Relaxed structures: GeSiO4

In GeSiO4, one Ge atom in 6 was replaced by Ga, In or Sb. All runs used one cell of 36 atoms, in which the atoms and the lattice relaxed.

Ga substituting for Ge in GeSiO4 (I41md), 1 in 6, relaxed in PBEsol (VASP):
36
Lattice="-6.089 0 0 0 -6.1251 0 -3.0445 -3.0626 8.3939" pbc="T T T"
Ge -3.045 -3.063 0.026
O -4.926 -3.063 0.064
O -1.163 -3.063 0.064
O -6.089 -4.931 1.332
O -6.089 -1.194 1.332
Ga -3.045 -6.125 1.394
Si -6.089 -3.063 1.395
O -3.045 -4.22 1.472
O -3.045 -1.905 1.472
O -4.906 -3.063 2.736
O -1.183 -3.063 2.736
Ge -6.089 -6.125 2.811
Si -3.045 -3.063 2.774
O -4.24 -6.125 2.916
O -1.85 -6.125 2.916
O -3.045 -4.253 4.129
O -3.045 -1.872 4.129
Si -3.045 -6.125 4.178
Ge -6.089 -3.063 4.203
O -6.089 -7.306 4.284
O -6.089 -4.944 4.284
O -7.945 -6.125 5.539
O -4.233 -6.125 5.539
Si -6.089 -6.125 5.603
Ge -3.045 -3.063 5.585
O -7.255 -3.063 5.656
O -4.923 -3.063 5.656
O -6.089 -7.315 6.938
O -6.089 -4.935 6.938
O -3.045 -8.004 7.038
Ge -3.045 -6.125 6.991
O -3.045 -4.246 7.038
Si -6.089 -3.063 7.006
O -7.311 -3.063 8.273
O -4.867 -3.063 8.273
Si -3.045 -3.063 8.371

In substituting for Ge in GeSiO4 (I41md), 1 in 6, relaxed in PBEsol (VASP):
36
Lattice="-6.1174 0 0 0 -6.2058 0 -3.0587 -3.1029 8.4746" pbc="T T T"
Ge -3.059 -3.103 0.015
O -4.955 -3.103 0.069
O -1.163 -3.103 0.069
O -6.117 -5.015 1.342
O -6.117 -1.19 1.342
In -3.059 -6.206 1.399
Si -6.117 -3.103 1.411
O -3.059 -4.211 1.494
O -3.059 -1.995 1.494
O -4.938 -3.103 2.764
Si -3.059 -3.103 2.819
O -1.179 -3.103 2.764
Ge -6.117 -6.206 2.864
O -4.291 -6.206 3.066
O -1.826 -6.206 3.066
O -3.059 -4.298 4.177
Ge -6.117 -3.103 4.226
O -3.059 -1.907 4.177
O -6.117 -7.403 4.348
Si -3.059 -6.206 4.277
O -6.117 -5.008 4.348
O -7.987 -6.206 5.623
O -4.247 -6.206 5.623
Ge -3.059 -3.103 5.631
Si -6.117 -6.206 5.663
O -7.285 -3.103 5.679
O -4.95 -3.103 5.679
O -6.117 -7.402 6.998
O -6.117 -5.009 6.998
Si -6.117 -3.103 7.013
O -3.059 -8.104 7.08
Ge -3.059 -6.206 7.075
O -3.059 -4.308 7.08
O -7.383 -3.103 8.227
O -4.852 -3.103 8.227
Si -3.059 -3.103 8.414

Sb substituting for Ge in GeSiO4 (I41md), 1 in 6, relaxed in PBEsol (VASP):
36
Lattice="-6.1351 0 0 0 -6.2045 0 -3.0675 -3.1023 8.4948" pbc="T T T"
O -4.964 -3.102 0.077
O -1.171 -3.102 0.077
O -6.135 -5.021 1.346
O -6.135 -1.184 1.346
Sb -3.068 -6.205 1.414
Si -6.135 -3.102 1.416
O -3.068 -4.211 1.497
O -3.068 -1.994 1.497
O -4.948 -3.102 2.765
O -1.187 -3.102 2.765
Ge -6.135 -6.205 2.872
Si -3.068 -3.102 2.869
O -4.279 -6.205 3.054
O -1.856 -6.205 3.054
O -3.068 -4.298 4.196
Ge -6.135 -3.102 4.231
O -3.068 -1.907 4.196
O -6.135 -7.398 4.338
Si -3.068 -6.205 4.327
O -6.135 -5.012 4.338
O -8.012 -6.205 5.632
O -4.258 -6.205 5.632
Si -6.135 -6.205 5.658
O -7.308 -3.102 5.692
O -4.963 -3.102 5.692
Ge -3.068 -3.102 5.662
O -6.135 -7.402 7
O -6.135 -5.007 7
Si -6.135 -3.102 6.993
O -3.068 -8.107 7.116
Ge -3.068 -6.205 7.098
O -3.068 -4.302 7.116
O -7.378 -3.102 8.264
O -4.892 -3.102 8.264
Si -3.068 -3.102 8.436
Ge -6.135 -6.205 8.466
